Relaxed structures: CdZnS2

Biaxial strain was applied to CdZnS2 in the (0001) plane. Positive strain is tensile. Indices refer to the conventional cell of the ordered crystal (P3m1). The atoms and the rest of the lattice relaxed, so that the only stress is the imposed one.

CdZnS2 (P3m1), -1% biaxial strain in the (0001) plane, relaxed in r2SCAN (VASP):
{"group": "P3m1", "cell": {"a": 3.925, "c": 6.631}, "sites": [["Cd", "1a", 0, 0, 0.0035], ["S", "1a", 0, 0, 0.385], ["S", "1b", "1/3", "2/3", 0.8453], ["Zn", "1b", "1/3", "2/3", 0.4957]]}

CdZnS2 (P3m1), +1% biaxial strain in the (0001) plane, relaxed in r2SCAN (VASP):
{"group": "P3m1", "cell": {"a": 4.005, "c": 6.533}, "sites": [["Cd", "1a", 0, 0, 0.999], ["S", "1a", 0, 0, 0.3878], ["S", "1b", "1/3", "2/3", 0.8495], ["Zn", "1b", "1/3", "2/3", 0.4932]]}

CdZnS2 (P3m1), +2% biaxial strain in the (0001) plane, relaxed in r2SCAN (VASP):
{"group": "P3m1", "cell": {"a": 4.044, "c": 6.485}, "sites": [["Cd", "1a", 0, 0, 0.9967], ["S", "1a", 0, 0, 0.3891], ["S", "1b", "1/3", "2/3", 0.8515], ["Zn", "1b", "1/3", "2/3", 0.4922]]}

CdZnS2 (P3m1), +2% biaxial strain in the (0001) plane, other dimensions held, relaxed in r2SCAN (VASP):
{"group": "P3m1", "cell": {"a": 4.044, "c": 6.583}, "sites": [["Cd", "1a", 0, 0, 0.9979], ["S", "1a", 0, 0, 0.3874], ["S", "1b", "1/3", "2/3", 0.8501], ["Zn", "1b", "1/3", "2/3", 0.4941]]}
